Relaxed structures: Cd4ZnS5

In Cd4ZnS5, one Cd atom in 12 (site 4 of 4) was replaced by Ga or Ag. All runs used one cell of 30 atoms, in which the atoms and the lattice relaxed.

Cd4ZnS5 (Cm), relaxed in r2SCAN:
{"group": "Cm", "cell": {"a": 7.064, "b": 4.078, "c": 16.952, "beta": 98.01}, "sites": [["Cd", "2a", 0.0981, 0.5, 0.794], ["Cd", "2a", 0.3036, 0.5, 0.4111], ["Cd", "2a", 0.4018, 0, 0.2055], ["Cd", "2a", 0.4999, 0.5, 0.9999], ["S", "2a", 0.0475, 0.5, 0.6426], ["S", "2a", 0.155, 0, 0.465], ["S", "2a", 0.2534, 0.5, 0.2602], ["S", "2a", 0.3516, 0, 0.0546], ["S", "2a", 0.4498, 0.5, 0.849], ["Zn", "2a", 0.2011, 0, 0.6036]]}

Cd4ZnS5 (Cm), relaxed in PBEsol:
{"group": "Cm", "cell": {"a": 7.006, "b": 4.045, "c": 16.795, "beta": 98.02}, "sites": [["Cd", "2a", 0.0001, 0, 0.0001], ["Cd", "2a", 0.0982, 0.5, 0.7946], ["Cd", "2a", 0.1964, 0, 0.5891], ["Cd", "2a", 0.4019, 0, 0.2058], ["S", "2a", 0.0502, 0, 0.151], ["S", "2a", 0.1485, 0.5, 0.9455], ["S", "2a", 0.2466, 0, 0.74], ["S", "2a", 0.3451, 0.5, 0.5352], ["S", "2a", 0.4525, 0, 0.3573], ["Zn", "2a", 0.2987, 0.5, 0.396]]}

Cd4ZnS5 (Cm), relaxed in r2SCAN+D4:
{"group": "Cm", "cell": {"a": 7.035, "b": 4.062, "c": 16.896, "beta": 98.0}, "sites": [["Cd", "2a", 0.098, 0.5, 0.7939], ["Cd", "2a", 0.3036, 0.5, 0.4111], ["Cd", "2a", 0.4018, 0, 0.2054], ["Cd", "2a", 0.4999, 0.5, 0.9998], ["S", "2a", 0.0475, 0.5, 0.6425], ["S", "2a", 0.155, 0, 0.4652], ["S", "2a", 0.2535, 0.5, 0.2603], ["S", "2a", 0.3516, 0, 0.0546], ["S", "2a", 0.4498, 0.5, 0.849], ["Zn", "2a", 0.2012, 0, 0.6037]]}

Ga substituting for Cd (site 4 of 4) in Cd4ZnS5 (Cm), 1 in 12, relaxed in r2SCAN:
30
Lattice="-0.0021 -7.0585 0.0004 -6.1097 3.5274 -0.0008 2.035 -1.1749 -16.7472" pbc="T T T"
Cd -0.001 -4.687 -16.732
Cd -2.024 -1.185 -16.733
Cd 2.02 -1.186 -16.732
S -2.038 -5.882 -15.831
S -4.075 -2.355 -15.831
S -0.002 -2.352 -15.617
Cd -2.041 -5.88 -13.316
Cd -4.078 -2.353 -13.317
Ga -0.003 -2.352 -13.285
S -1.895 -3.444 -12.465
S -0.002 -0.167 -12.465
S -4.22 0.083 -12.466
Cd -2.016 -3.513 -9.87
Cd -4.1 0.014 -9.871
Cd -0.003 -0.028 -9.87
S -4.057 -4.695 -8.988
S -0.003 -4.728 -8.988
S -2.059 -1.165 -8.983
Zn -4.071 -4.704 -6.637
Zn -0.002 -4.711 -6.636
Zn -2.043 -1.174 -6.63
S -2.039 -5.88 -5.991
S -4.077 -2.355 -5.991
S 0.001 -2.354 -6.007
Cd 0.013 -2.361 -3.458
Cd -2.039 -5.867 -3.444
Cd -4.088 -2.362 -3.444
S -2.034 -3.51 -2.506
S -4.059 -0.01 -2.506
S -0.016 -0.013 -2.506

Ga substituting for Cd (site 4 of 4) in Cd4ZnS5 (Cm), 1 in 12, relaxed in PBEsol:
30
Lattice="-0.0023 -7.001 0.0005 -6.0596 3.4985 -0.0009 2.018 -1.1651 -16.5991" pbc="T T T"
Cd -0.002 -4.65 -16.586
Cd -2.01 -1.174 -16.586
Cd 2.005 -1.175 -16.586
S -2.022 -5.834 -15.694
S -4.042 -2.336 -15.695
S -0.002 -2.333 -15.503
Cd -2.025 -5.832 -13.201
Cd -4.045 -2.334 -13.201
Ga -0.003 -2.332 -13.171
S -1.894 -3.425 -12.351
S -0.003 -0.149 -12.351
S -4.171 0.074 -12.352
Cd -1.999 -3.484 -9.783
Cd -4.067 0.014 -9.784
Cd -0.003 -0.028 -9.783
S -4.023 -4.656 -8.909
S -0.003 -4.69 -8.909
S -2.043 -1.155 -8.904
Zn -4.038 -4.666 -6.571
Zn -0.002 -4.672 -6.57
Zn -2.026 -1.164 -6.564
S 0.001 -2.335 -5.95
S -2.022 -5.832 -5.934
S -4.043 -2.336 -5.935
Cd -2.022 -5.819 -3.41
Cd -4.055 -2.343 -3.411
Cd 0.013 -2.341 -3.425
S -2.018 -3.482 -2.485
S -4.026 -0.009 -2.486
S -0.015 -0.013 -2.485

Ga substituting for Cd (site 4 of 4) in Cd4ZnS5 (Cm), 1 in 12, relaxed in r2SCAN+D4:
30
Lattice="-0.0022 -7.029 0.0004 -6.0839 3.5125 -0.0008 2.0263 -1.1699 -16.69" pbc="T T T"
Cd -0.001 -4.665 -16.676
Cd -2.014 -1.18 -16.677
Cd 2.01 -1.182 -16.676
S -2.029 -5.857 -15.776
S -4.058 -2.345 -15.776
S -0.002 -2.342 -15.562
Cd -2.032 -5.856 -13.269
Cd -4.061 -2.344 -13.27
Ga -0.003 -2.342 -13.239
S -1.888 -3.431 -12.42
S -0.002 -0.165 -12.42
S -4.201 0.082 -12.422
Cd -2.008 -3.499 -9.838
Cd -4.082 0.013 -9.839
Cd -0.004 -0.026 -9.838
S -4.04 -4.675 -8.956
S -0.003 -4.708 -8.955
S -2.05 -1.16 -8.95
Zn -4.054 -4.684 -6.612
Zn -0.002 -4.691 -6.612
Zn -2.034 -1.169 -6.605
S -2.03 -5.856 -5.972
S -4.06 -2.345 -5.972
S 0.001 -2.344 -5.989
Cd -2.03 -5.841 -3.435
Cd -4.072 -2.353 -3.435
Cd 0.014 -2.351 -3.45
S -2.026 -3.494 -2.498
S -4.041 -0.01 -2.498
S -0.016 -0.014 -2.498

Ag substituting for Cd (site 4 of 4) in Cd4ZnS5 (Cm), 1 in 12, relaxed in r2SCAN:
30
Lattice="-0.0001 -7.0336 -0.0018 -6.0911 3.5167 0.0035 2.0377 -1.1765 -16.8113" pbc="T T T"
Cd 0.008 -4.665 -16.805
Cd -1.997 -1.191 -16.802
Cd 2.014 -1.191 -16.805
S -4.052 -2.35 -15.888
S 0.009 -2.35 -15.858
S -2.022 1.167 -15.888
Cd -4.057 -2.347 -13.356
Cd -2.026 1.17 -13.356
Ag 0.002 -2.346 -13.335
S -2.009 -3.51 -12.443
S -4.074 0.008 -12.444
S 0.004 -0.022 -12.443
Cd 0.002 -7.03 -9.926
Cd -2.032 -3.521 -9.924
Cd -4.055 -0.003 -9.924
S 0.003 -4.687 -8.993
S -2.025 -1.175 -8.993
S -4.061 2.341 -8.99
Zn 0.003 -4.69 -6.668
Zn -2.028 -1.174 -6.668
Zn -4.058 2.343 -6.665
S -4.058 -2.346 -6.006
S 0.002 -2.346 -6.007
S -2.027 1.17 -6.006
Cd -4.054 -2.344 -3.462
Cd 0 -2.344 -3.462
Cd -2.027 1.166 -3.462
S 0.007 -7.034 -2.535
S -2.027 -3.523 -2.533
S -4.06 0 -2.531

Ag substituting for Cd (site 4 of 4) in Cd4ZnS5 (Cm), 1 in 12, relaxed in PBEsol:
30
Lattice="-0.0004 -6.9751 -0.0019 -6.0401 3.4872 0.0038 2.0212 -1.1669 -16.6377" pbc="T T T"
Cd 0.008 -4.625 -16.625
Cd -1.98 -1.182 -16.622
Cd 1.996 -1.182 -16.625
S -4.018 -2.331 -15.722
S 0.009 -2.331 -15.68
S -2.004 1.158 -15.722
Cd -4.023 -2.328 -13.21
Ag 0.003 -2.327 -13.201
Cd -2.009 1.16 -13.21
S -1.981 -3.474 -12.327
S -4.051 0.014 -12.327
S 0.005 -0.035 -12.327
Cd 0.003 -6.972 -9.833
Cd -2.015 -3.492 -9.831
Cd -4.02 -0.004 -9.831
S 0.003 -4.648 -8.909
S -2.007 -1.166 -8.908
S -4.027 2.321 -8.905
Zn 0.003 -4.652 -6.596
Zn -2.01 -1.164 -6.595
Zn -4.024 2.323 -6.592
S -4.023 -2.327 -5.943
S 0.003 -2.327 -5.944
S -2.01 1.16 -5.943
Cd -4.021 -2.325 -3.422
Cd 0 -2.325 -3.422
Cd -2.01 1.157 -3.422
S 0.006 -6.976 -2.506
S -2.01 -3.493 -2.504
S -4.026 -0.001 -2.501

Ag substituting for Cd (site 4 of 4) in Cd4ZnS5 (Cm), 1 in 12, relaxed in r2SCAN+D4:
30
Lattice="-0.0002 -7.0055 -0.0018 -6.0667 3.5026 0.0035 2.0295 -1.1717 -16.7496" pbc="T T T"
Cd 0.008 -4.647 -16.743
Cd -1.99 -1.186 -16.74
Cd 2.006 -1.186 -16.743
S -4.037 -2.34 -15.828
S 0.009 -2.34 -15.798
S -2.014 1.163 -15.828
Cd -2.018 -5.84 -13.308
Cd -4.041 -2.338 -13.306
Ag 0.004 -2.337 -13.29
S -2 -3.495 -12.398
S -4.058 0.008 -12.398
S 0.004 -0.023 -12.398
Cd 0.002 -7.003 -9.891
Cd -2.024 -3.506 -9.89
Cd -4.039 -0.003 -9.889
S 0.003 -4.668 -8.959
S -2.017 -1.171 -8.958
S -4.045 2.332 -8.956
Zn 0.003 -4.672 -6.642
Zn -2.019 -1.169 -6.641
Zn -4.042 2.333 -6.638
S -4.041 -2.337 -5.986
S 0.003 -2.337 -5.986
S -2.019 1.165 -5.986
Cd -4.038 -2.335 -3.451
Cd 0 -2.335 -3.451
Cd -2.019 1.162 -3.451
S 0.007 -7.006 -2.525
S -2.019 -3.509 -2.523
S -4.044 0 -2.52
